Relaxed structures: InAl2PAs2

Films of InAl2PAs2 with (010) faces were cut to different thicknesses. Each has the bulk's composition, and bare surfaces. Indices refer to the conventional cell of the ordered crystal (Cm). The in-plane lattice was held at the bulk's, and all atoms relaxed.

The (010) surface of InAl2PAs2 (Cm), 4.1 Å film, relaxed in PBEsol (VASP):
12
Lattice="12.1774 0.0003 0 -0.0175 5.7388 0 0 0 15.027" pbc="T T F"
As 3.951 1.594 6.178
As 12.151 1.813 6.239
P 8.235 1.596 6.376
Al 2.035 2.67 7.225
In 6.102 2.607 7.26
Al 10.107 2.633 7.295
Al 4.009 5.502 7.732
In 0.005 5.476 7.767
Al 8.115 5.539 7.802
P 2.137 4.466 8.651
As 10.031 4.463 8.849
As 6.054 4.683 8.788

The (010) surface of InAl2PAs2 (Cm), 6.1 Å film, relaxed in PBEsol (VASP):
18
Lattice="12.1774 0.0003 0 -0.0175 5.7388 0 0 0 17.054" pbc="T T F"
As 0.006 1.543 6.164
As 3.911 1.339 6.276
P 8.244 1.36 6.378
In 6.112 2.629 6.838
Al 10.132 2.615 6.903
Al 1.999 2.697 6.926
Al 3.975 0.239 8.527
In 0.049 0.257 8.527
Al 8.16 0.315 8.527
P 2.093 4.442 8.527
As 10.054 4.451 8.527
As 6.073 4.668 8.527
Al 1.999 2.697 10.128
In 6.112 2.629 10.216
Al 10.132 2.615 10.151
P 8.244 1.36 10.676
As 3.911 1.339 10.778
As 0.006 1.543 10.89

The (010) surface of InAl2PAs2 (Cm), 8.1 Å film, relaxed in PBEsol (VASP):
24
Lattice="12.1774 0.0003 0 -0.0175 5.7388 0 0 0 19.0811" pbc="T T F"
As 3.905 1.347 6.233
As 0.001 1.56 6.165
P 8.253 1.356 6.369
In 6.111 2.553 6.952
Al 10.13 2.557 7.031
Al 2.002 2.62 7.061
In 0.042 0.131 8.395
Al 3.981 0.125 8.369
Al 8.16 0.217 8.422
As 6.08 4.605 8.534
P 2.108 4.377 8.613
As 10.035 4.379 8.63
As 3.955 1.509 10.451
P 8.205 1.507 10.468
As 0 1.735 10.547
In 6.122 3.001 10.686
Al 10.061 2.994 10.712
Al 2.062 3.086 10.659
Al 4.033 5.426 12.05
Al 8.082 5.49 12.02
In 0.014 5.422 12.129
P 2.156 4.225 12.712
As 9.985 4.217 12.848
As 6.081 4.43 12.916
